Crystal record: Sr2AgGa (Fm-3m)

This crystal was modelled from Sr2AgZn (Fm-3m) by replacing Zn by Ga.

How was it computed?
We optimised the atoms and lattice with plane-wave r2SCAN in our DFT code, keeping the symmetry. For comparison we relaxed it with PBEsol (our DFT code).

Computing times, on virtual CPUs of a shared AMD EPYC server
Method | k-points | One run
r2SCAN (our DFT code) | 9×9×9 | 29 s on 1 CPU
PBEsol (our DFT code) | 9×9×9 | 19 s on 1 CPU
r2SCAN-L (VASP) | 9×9×9 | not given
revTPSS (VASP) | 9×9×9 | not given
HSE06 (our DFT code) | 7×7×7 | 43 s on 4 CPUs
HSEsol (our DFT code) | 7×7×7 | 42 s on 4 CPUs
One run is the wall time to compute the 4-atom cell from scratch, at fixed geometry with those k-points, plus any analysis of its bands, orbitals and charges, which differs between methods.

The plasma energy is the unscreened one, from the bands' slopes on the Fermi surface, which was sampled on a fine grid of its own, and not on the k-mesh. It is not the plasmon's energy, which is shifted by transitions between bands. Among metals that have been measured, Drude fits to optical data mostly come within 10% of such values for simple and noble metals. They are up to about 40% lower for transition metals and their compounds, and lower still for strongly correlated ones. The resistivity is only the part that phonons cause in a perfect, ordered crystal, by the Boltzmann equation with harmonic phonons and no thermal expansion. In tests, half of 74 compounds measured 1.1 to 2 times r2SCAN's value, or 1.2 to 2.1 times PBEsol's, in part from their defects. A quarter measured more, carbides often several times as much, and a few about a third less than was computed. The k-mesh alone can make changes of about 3% in the density of states, so its trend here is hardly resolved.

Where are the atoms?
The crystal is cubic (Fm-3m). Its primitive cell in POSCAR format:
Sr2AgGa
1.0
0 3.8908 3.8908
3.8908 0 3.8908
3.8908 3.8908 0
Ga Sr Ag
1 2 1
Direct
0.5 0.5 0.5
0.25 0.25 0.25
0.75 0.75 0.75
0 0 0

What does the calculation predict?
Property | r2SCAN | PBEsol
Formation energy (eV/atom) | −0.299 | −0.272
Volume per atom (Å³) | 29.45 | 28.22
Resistivity from phonons at 300 K (mean over directions), in μΩ cm | 34.5 | 36.0
Drude plasma energy (mean over directions), in eV | 4.22 | 4.06

It has no band gap in r2SCAN, and the states at the Fermi level are mainly Ga p. It has none in HSE06 or HSEsol either.

What is known of its stability?
At 0 K, r2SCAN finds no imaginary vibration in a supercell of 32 atoms.